Magnetic moments of Ca4Co4GeSi2 (Cmcm)

The starting structure is that of Ca4Ni4Ge3 (Cmcm), with Ni replaced by Co, and the Ge on one of its sites replaced by Si.

Method
VASP relaxed the atoms and the lattice in PBE, with PBE PAW potentials (Si, Ca_pv, Co, Ge_d), a 520 eV cutoff, Gaussian smearing of 0.1 eV and 7×7×2 k-points along the computed cell's own vectors. The spins are collinear and spin–orbit coupling is left out, so no moment has an orbital part. An atom's moment is the part within a sphere round it, so the atoms' moments needn't add up to the cell's. In a test, such moments on V to Ni lay typically 0.2 to 0.4 μB from measured ordered moments. In a test, a search of spin orders like the one below ended with antiparallel spins for three in four known antiferromagnets, and with parallel ones for seven in eight ferromagnets.

Computing times, on virtual CPUs of a shared server
Method | k-points | Work | Runs | Total CPU time
PBE (VASP) | 7×7×2 | 1 cell of 22 atoms, relaxed | 7 | 24 h
A total includes any relaxation, mostly from another method's geometry, and further runs for band edges, spin states, other properties or references, whose cells and meshes can differ.

The PBE formation energy is against the pure elements, each relaxed by the same method, and has no fitted corrections. In a test on known compounds, such values lay typically 0.05 eV per atom from measured enthalpies, and over 0.18 in one case of ten. It doesn't show whether the crystal is stable against other compounds.

Structure
The crystal is orthorhombic (Cmcm). Its 22-atom cell in POSCAR format:
Ca4Co4GeSi2
1.0
2.0201 -5.3305 0
2.0201 5.3305 0
0 0 19.5744
Si Ca Co Ge
4 8 8 2
Direct
0.2984 0.7016 0.4109
0.7016 0.2984 0.5891
0.2984 0.7016 0.0891
0.7016 0.2984 0.9109
0.2733 0.7267 0.25
0.7267 0.2733 0.75
0.5671 0.4329 0.3514
0.4329 0.5671 0.6486
0.5671 0.4329 0.1486
0.4329 0.5671 0.8514
0 0 0.5
0 0 0
0.7425 0.2575 0.4699
0.2575 0.7425 0.5301
0.7425 0.2575 0.0301
0.2575 0.7425 0.9699
0.851 0.149 0.3614
0.149 0.851 0.6386
0.851 0.149 0.1386
0.149 0.851 0.8614
0.9697 0.0303 0.25
0.0303 0.9697 0.75

Spin moments in μB, in the same order of atoms:
PBE: 0.00 0.00 0.00 0.00 0.00 0.00 −0.03 −0.03 0.03 0.03 −0.07 0.07 1.14 1.14 −1.14 −1.14 0.41 0.41 −0.41 −0.41 0.00 0.00

Results
Net spin moment of the 22-atom cell: PBE gives 0.00 μB
Formation energy: PBE gives −0.386 eV/atom
Volume: PBE gives 19.16 Å³ per atom

In PBE the state given has antiparallel spins that cancel, and no gap or one of under 0.1 eV. Its spins started with sizes of 2.5 μB on some of the Co. The crystal was first relaxed from a start with parallel spins, and two other patterns of signs were then tried at that geometry. The lower lay 1 meV per atom of Co below the first state, so it was relaxed in its turn and is the one given. The first had parallel spins, with a net moment of 5.15 μB for this cell. So small a difference leaves the true order open. The relaxation kept the symmetry of the atoms and their starting spins. Any distortions of under 0.02 Å were then averaged out.